Crystal record: Sc6Ru5 (Immm)

This crystal was derived from Sc6Ir5 (Immm) by replacing Ir by Ru.

The DFT code relaxed the cell in r2SCAN, with the DFT code's soft PAW datasets, plane waves to 500 eV, Gaussian smearing of 0.1 eV. A copy was also relaxed with the hybrid HSE06, PBEsol and the machine-learned potential MACE-MPA-0.

Computing times, on virtual CPUs of a shared AMD EPYC server
Method | k-points | One run
r2SCAN | 7×7×7 | 95 s on 1 CPU
PBEsol | 7×7×7 | 64 s on 1 CPU
r2SCAN+SOC | 7×7×7 | 97 s on 2 CPUs
HSE06 | 7×7×7 | 44 s on 12 CPUs
MACE-MPA-0 | n/a | under 1 s on 1 CPU
One run is the wall time to compute the 11-atom cell from scratch, at fixed geometry with those k-points, plus any analysis of its bands, orbitals and charges, which differs between methods.

HSE06 tends to make a metal's bands too wide and its moments too large, so a GGA is often nearer to measurement. The density of states is a broadened average over interpolated bands, and can be 20% or more from the value at the Fermi level itself.

data_Sc6Ru5
_symmetry_space_group_name_H-M 'Immm'
_symmetry_Int_Tables_number 71
_cell_length_a 4.528
_cell_length_b 6.394
_cell_length_c 13.444
_cell_angle_alpha 90
_cell_angle_beta 90
_cell_angle_gamma 90
loop_
_atom_site_label
_atom_site_fract_x
_atom_site_fract_y
_atom_site_fract_z
Sc1 0 0.2463 0
Sc2 0 0.2518 0.3326
Ru1 0.5 0 0
Ru2 0 0 0.1645
Ru3 0 0.5 0.1687

At 0 K, PBEsol finds no imaginary vibration at the zone centre.

Property | r2SCAN | HSE06 | PBEsol | MACE-MPA-0
Formation energy (eV/atom) | −0.519 | −0.634 | −0.439 | −0.484
Volume per atom (Å³) | 17.69 | 17.68 | 17.21 | 17.94
Bulk modulus (GPa) | 122 | n/a | 127 | 116
Density of states within 0.4 eV of E_F (states/eV per atom) | 0.64 | 0.42 | 0.73 | n/a
Shear modulus (GPa) | 36 | n/a | 39 | 42
Debye temperature from elasticity (K) | 302 | n/a | 310 | 324

It has no band gap in r2SCAN, and the states at the Fermi level are mainly Sc d and Ru d. It has none in HSE06 either.